Relaxed structures: ScIrSi3

A uniaxial stress strained ScIrSi3 along [110]. Positive strain is tensile. Indices refer to the conventional cell of the ordered crystal (I4mm). The atoms and the rest of the lattice relaxed, so that the only stress is the imposed one.

ScIrSi3 (I4mm), +1.5% uniaxial strain along [110], relaxed in PBEsol (GPAW):
{"group": "Fmm2", "cell": {"a": 5.7, "b": 5.824, "c": 9.744}, "sites": [["Ir", "4a", 0, 0, 0.6513], ["Sc", "4a", 0, 0, 0.9934], ["Si", "4a", 0, 0, 0.4175], ["Si", "8b", 0.25, 0.25, 0.2681]]}

ScIrSi3 (I4mm), +3% uniaxial strain along [110], relaxed in PBEsol (GPAW):
{"group": "Fmm2", "cell": {"a": 5.668, "b": 5.91, "c": 9.702}, "sites": [["Ir", "4a", 0, 0, 0.6519], ["Sc", "4a", 0, 0, 0.9937], ["Si", "4a", 0, 0, 0.417], ["Si", "8b", 0.25, 0.25, 0.2679]]}

ScIrSi3 (I4mm), +4.5% uniaxial strain along [110], relaxed in PBEsol (GPAW):
{"group": "Fmm2", "cell": {"a": 5.639, "b": 5.996, "c": 9.658}, "sites": [["Ir", "4a", 0, 0, 0.6525], ["Sc", "4a", 0, 0, 0.9941], ["Si", "4a", 0, 0, 0.4165], ["Si", "8b", 0.25, 0.25, 0.2677]]}

ScIrSi3 (I4mm), +4.5% uniaxial strain along [110], other dimensions held, relaxed in PBEsol (GPAW):
{"group": "Fmm2", "cell": {"a": 5.738, "b": 5.996, "c": 9.781}, "sites": [["Ir", "4a", 0, 0, 0.6536], ["Sc", "4a", 0, 0, 0.9919], ["Si", "4a", 0, 0, 0.4183], ["Si", "8b", 0.25, 0.25, 0.2673]]}
